Crystal record: Sr2MnHgO2Se2 (Cm)

Sr2MnHgO2Se2 was derived from Sr2MnZnO2S2 (P3m1) by replacing S by Se, then replacing Zn by Hg.

Method
r2SCAN: meta-GGA DFT, gave the structure
HSE06: hybrid DFT, relaxed for itself
PBEsol: plane-wave DFT, relaxed for itself

Computing times, on virtual CPUs of a shared AMD EPYC server
Method | k-points | One run
r2SCAN | 7×4×3 | 3 min on 2 CPUs
PBEsol | 7×4×3 | 94 s on 2 CPUs
r2SCAN+rVV10 | 7×4×3 | 1.9 min on 2 CPUs
HSE06 | 3×2×1 | 69 s on 2 CPUs
HSEsol | 4×2×2 | 73 s on 4 CPUs
PBEsol+DMFT (w2dynamics) | 10×10×4 | not given
One run is the wall time to compute the 16-atom cell from scratch, at fixed geometry with those k-points, plus any analysis of its bands, orbitals and charges, which differs between methods. Semilocal runs correct the energies, forces and stresses of HSE06 and HSEsol for a coarse k-mesh, and a single run's time leaves them out. DMFT's k-points and times are for primitive cells, which can have fewer atoms, and one run covers its bands and all the iterations of its loop.

The relaxed crystal lies within 0.1 Å of the higher symmetry P3m1. In a test of crystals so near a higher symmetry, about one in twenty had stopped over 1 meV per atom short of its minimum. Spin-orbit coupling is left out of the properties listed below, though the crystal holds Hg. The formation energy's elemental references include antiferromagnetic fcc Mn. The HSE06 k-mesh is coarse, which can put its gap about 0.1 eV off. Bulk Sr2MnHgO2Se2 was computed with one antiparallel order, which can lower its symmetry. At its relaxed geometry under PBEsol, the parallel order ends about 190 meV per magnetic atom higher, and no other order was tried.

Properties
Method | Band gap (eV) | Formation energy (eV/atom) | Volume per atom (Å³) | Bulk modulus (GPa)
r2SCAN | 1.09 | −1.834 | 22.40 | n/a
HSE06 | 1.92 | −1.759 | 22.56 | n/a
PBEsol | 0.43 | −1.569 | 21.56 | 57

Dynamical mean-field theory (PBEsol+DMFT in w2dynamics; U = 6.8 eV and J = 0.76 eV on Mn d; a static U of 8 eV on O p and 3 eV on Se p) describes the paramagnet at 600 K. Such results depend on U and J, and a gap is typically 0.6 eV off. The paramagnet is an insulator, whose states are 29% Mn d just below the gap and 0% just above. It has a gap of about 1.3 eV and unscreened d moments of up to 4.8 μB.

Stability
At 0 K, r2SCAN finds no imaginary vibration at the zone centre.

Structure
The crystal is monoclinic (Cm). Its 16-atom cell in POSCAR format:
Sr2MnHgO2Se2
1.0
4.1187 0 0
0 7.1287 0.0046
0 0.0079 12.2068
O Se Mn Hg Sr
4 4 2 2 4
Direct
0.5 0.1672 0.0444
0.5 0.1662 0.568
0 0.6672 0.0444
0 0.6662 0.568
0 0.0001 0.3242
0 0.3341 0.8024
0.5 0.5001 0.3242
0.5 0.8341 0.8024
0.5 0.1649 0.7245
0 0.6649 0.7245
0.5 0.1669 0.2218
0 0.6669 0.2218
0 0.0007 0.9925
0 0.3332 0.5117
0.5 0.5007 0.9925
0.5 0.8332 0.5117